Relaxed structures: YAg2Al

In YAg2Al, every Y atom was replaced by Li, La or Lu. Each began in the structure of YAg2Al, and the atoms and the lattice relaxed within its symmetry.

YAg2Al (Fm-3m), relaxed in BEEF-vdW (VASP):
{"group": "Fm-3m", "cell": {"a": 6.88}, "sites": [["Ag", "8c", 0.25, 0.25, 0.25], ["Al", "4b", 0, 0, 0.5], ["Y", "4a", 0, 0, 0]]}

YAg2Al (Fm-3m), relaxed in optB88-vdW (VASP):
{"group": "Fm-3m", "cell": {"a": 6.826}, "sites": [["Ag", "8c", 0.25, 0.25, 0.25], ["Al", "4b", 0, 0, 0.5], ["Y", "4a", 0, 0, 0]]}

YAg2Al (Fm-3m), relaxed in r2SCAN+SOC (our DFT code):
{"group": "Fm-3m", "cell": {"a": 6.798}, "sites": [["Ag", "8c", 0.25, 0.25, 0.25], ["Al", "4b", 0, 0, 0.5], ["Y", "4a", 0, 0, 0]]}

LiAg2Al (Fm-3m), relaxed in optB88-vdW (VASP):
{"group": "Fm-3m", "cell": {"a": 6.327}, "sites": [["Ag", "8c", 0.25, 0.25, 0.25], ["Al", "4b", 0, 0, 0.5], ["Li", "4a", 0, 0, 0]]}

LiAg2Al (Fm-3m), relaxed in r2SCAN+SOC (our DFT code):
{"group": "Fm-3m", "cell": {"a": 6.283}, "sites": [["Ag", "8c", 0.25, 0.25, 0.25], ["Al", "4b", 0, 0, 0.5], ["Li", "4a", 0, 0, 0]]}

LiAg2Al (Fm-3m), relaxed in HSE06 (our DFT code):
{"group": "Fm-3m", "cell": {"a": 6.324}, "sites": [["Ag", "8c", 0.25, 0.25, 0.25], ["Al", "4b", 0, 0, 0.5], ["Li", "4a", 0, 0, 0]]}

LiAg2Al (Fm-3m), relaxed in WC (SIESTA):
{"group": "Fm-3m", "cell": {"a": 6.273}, "sites": [["Ag", "8c", 0.25, 0.25, 0.25], ["Al", "4b", 0, 0, 0.5], ["Li", "4a", 0, 0, 0]]}

LaAg2Al (Fm-3m), unstable to distortion according to a learned potential, relaxed in r2SCAN (our DFT code):
{"group": "Fm-3m", "cell": {"a": 7.073}, "sites": [["Ag", "8c", 0.25, 0.25, 0.25], ["Al", "4b", 0, 0, 0.5], ["La", "4a", 0, 0, 0]]}

LaAg2Al (Fm-3m), unstable to distortion according to a learned potential, relaxed in PBEsol (our DFT code):
{"group": "Fm-3m", "cell": {"a": 6.989}, "sites": [["Ag", "8c", 0.25, 0.25, 0.25], ["Al", "4b", 0, 0, 0.5], ["La", "4a", 0, 0, 0]]}

LaAg2Al (Fm-3m), unstable to distortion according to a learned potential, relaxed in optB88-vdW (VASP):
{"group": "Fm-3m", "cell": {"a": 7.1}, "sites": [["Ag", "8c", 0.25, 0.25, 0.25], ["Al", "4b", 0, 0, 0.5], ["La", "4a", 0, 0, 0]]}

LaAg2Al (Fm-3m), unstable to distortion according to a learned potential, relaxed in r2SCAN+SOC (our DFT code):
{"group": "Fm-3m", "cell": {"a": 7.071}, "sites": [["Ag", "8c", 0.25, 0.25, 0.25], ["Al", "4b", 0, 0, 0.5], ["La", "4a", 0, 0, 0]]}

LaAg2Al (Fm-3m), unstable to distortion according to a learned potential, relaxed in HSE06 (our DFT code):
{"group": "Fm-3m", "cell": {"a": 7.095}, "sites": [["Ag", "8c", 0.25, 0.25, 0.25], ["Al", "4b", 0, 0, 0.5], ["La", "4a", 0, 0, 0]]}

LaAg2Al (Fm-3m), unstable to distortion according to a learned potential, relaxed in WC (SIESTA):
{"group": "Fm-3m", "cell": {"a": 6.996}, "sites": [["Ag", "8c", 0.25, 0.25, 0.25], ["Al", "4b", 0, 0, 0.5], ["La", "4a", 0, 0, 0]]}

LuAg2Al (Fm-3m), relaxed in r2SCAN (our DFT code):
{"group": "Fm-3m", "cell": {"a": 6.697}, "sites": [["Ag", "8c", 0.25, 0.25, 0.25], ["Al", "4b", 0, 0, 0.5], ["Lu", "4a", 0, 0, 0]]}

LuAg2Al (Fm-3m), relaxed in PBEsol (our DFT code):
{"group": "Fm-3m", "cell": {"a": 6.65}, "sites": [["Ag", "8c", 0.25, 0.25, 0.25], ["Al", "4b", 0, 0, 0.5], ["Lu", "4a", 0, 0, 0]]}

LuAg2Al (Fm-3m), relaxed in BEEF-vdW (VASP):
{"group": "Fm-3m", "cell": {"a": 6.8}, "sites": [["Ag", "8c", 0.25, 0.25, 0.25], ["Al", "4b", 0, 0, 0.5], ["Lu", "4a", 0, 0, 0]]}

LuAg2Al (Fm-3m), relaxed in optB88-vdW (VASP):
{"group": "Fm-3m", "cell": {"a": 6.735}, "sites": [["Ag", "8c", 0.25, 0.25, 0.25], ["Al", "4b", 0, 0, 0.5], ["Lu", "4a", 0, 0, 0]]}

LuAg2Al (Fm-3m), relaxed in r2SCAN+SOC (our DFT code):
{"group": "Fm-3m", "cell": {"a": 6.692}, "sites": [["Ag", "8c", 0.25, 0.25, 0.25], ["Al", "4b", 0, 0, 0.5], ["Lu", "4a", 0, 0, 0]]}

LuAg2Al (Fm-3m), relaxed in HSE06 (our DFT code):
{"group": "Fm-3m", "cell": {"a": 6.746}, "sites": [["Ag", "8c", 0.25, 0.25, 0.25], ["Al", "4b", 0, 0, 0.5], ["Lu", "4a", 0, 0, 0]]}

LuAg2Al (Fm-3m), relaxed in WC (SIESTA):
{"group": "Fm-3m", "cell": {"a": 6.66}, "sites": [["Ag", "8c", 0.25, 0.25, 0.25], ["Al", "4b", 0, 0, 0.5], ["Lu", "4a", 0, 0, 0]]}

LiAg2Al (Fm-3m), held on the lattice of YAg2Al, relaxed in r2SCAN (our DFT code):
{"group": "Fm-3m", "cell": {"a": 6.8}, "sites": [["Ag", "8c", 0.25, 0.25, 0.25], ["Al", "4b", 0, 0, 0.5], ["Li", "4a", 0, 0, 0]]}

LiAg2Al (Fm-3m), held on the lattice of YAg2Al, relaxed in PBEsol (our DFT code):
{"group": "Fm-3m", "cell": {"a": 6.74}, "sites": [["Ag", "8c", 0.25, 0.25, 0.25], ["Al", "4b", 0, 0, 0.5], ["Li", "4a", 0, 0, 0]]}

LiAg2Al (Fm-3m), held on the lattice of YAg2Al, relaxed in optB88-vdW (VASP):
{"group": "Fm-3m", "cell": {"a": 6.826}, "sites": [["Ag", "8c", 0.25, 0.25, 0.25], ["Al", "4b", 0, 0, 0.5], ["Li", "4a", 0, 0, 0]]}

LiAg2Al (Fm-3m), held on the lattice of YAg2Al, relaxed in r2SCAN+SOC (our DFT code):
{"group": "Fm-3m", "cell": {"a": 6.798}, "sites": [["Ag", "8c", 0.25, 0.25, 0.25], ["Al", "4b", 0, 0, 0.5], ["Li", "4a", 0, 0, 0]]}

LiAg2Al (Fm-3m), held on the lattice of YAg2Al, relaxed in HSE06 (our DFT code):
{"group": "Fm-3m", "cell": {"a": 6.825}, "sites": [["Ag", "8c", 0.25, 0.25, 0.25], ["Al", "4b", 0, 0, 0.5], ["Li", "4a", 0, 0, 0]]}

LiAg2Al (Fm-3m), held on the lattice of YAg2Al, relaxed in WC (SIESTA):
{"group": "Fm-3m", "cell": {"a": 6.749}, "sites": [["Ag", "8c", 0.25, 0.25, 0.25], ["Al", "4b", 0, 0, 0.5], ["Li", "4a", 0, 0, 0]]}
